Relaxed structures: CuAuSn

The outermost plane of Sn on both faces of a (001) film of CuAuSn was replaced by In, Sb or Pb. The film has 12 atoms in its cell. They relaxed, at the in-plane lattice that an earlier step gave it.

A (001) film of CuAuSn, about 13 Å thick, relaxed in PBEsol (GPAW):
12
Lattice="4.0829 0 0 0 4.0829 0 0 0 23.3901" pbc="T T F"
Sn 0 0 6.464
Au 2.041 2.041 6.799
Cu 2.041 0 8.499
Cu 0 2.041 8.499
Au 2.041 2.041 10.246
Sn 0 0 10.403
Sn 2.041 2.041 12.988
Au 0 0 13.144
Cu 2.041 0 14.891
Cu 0 2.041 14.891
Au 0 0 16.592
Sn 2.041 2.041 16.926

A (001) film of CuAuSn, about 13 Å thick, with In for the outermost Sn, relaxed in PBEsol (GPAW):
12
Lattice="4.0829 0 0 0 4.0829 0 0 0 23.4614" pbc="T T F"
In 0 0 6.592
Au 2.041 2.041 6.825
Cu 2.041 0 8.527
Cu 0 2.041 8.527
Au 2.041 2.041 10.216
Sn 0 0 10.509
Sn 2.041 2.041 12.952
Au 0 0 13.245
Cu 2.041 0 14.934
Cu 0 2.041 14.934
Au 0 0 16.636
In 2.041 2.041 16.87

A (001) film of CuAuSn, about 13 Å thick, with Sb for the outermost Sn, relaxed in PBEsol (GPAW):
12
Lattice="4.0829 0 0 0 4.0829 0 0 0 23.4614" pbc="T T F"
Sb 0 0 6.411
Au 2.041 2.041 6.841
Cu 2.041 0 8.486
Cu 0 2.041 8.486
Au 2.041 2.041 10.212
Sn 0 0 10.49
Sn 2.041 2.041 12.972
Au 0 0 13.249
Cu 2.041 0 14.976
Cu 0 2.041 14.976
Au 0 0 16.62
Sb 2.041 2.041 17.05

A (001) film of CuAuSn, about 13 Å thick, with Pb for the outermost Sn, relaxed in PBEsol (GPAW):
12
Lattice="4.0829 0 0 0 4.0829 0 0 0 23.4614" pbc="T T F"
Pb 0 0 6.192
Au 2.041 2.041 6.875
Cu 2.041 0 8.533
Cu 0 2.041 8.533
Au 2.041 2.041 10.271
Sn 0 0 10.449
Sn 2.041 2.041 13.013
Au 0 0 13.19
Cu 2.041 0 14.928
Cu 0 2.041 14.928
Au 0 0 16.587
Pb 2.041 2.041 17.269
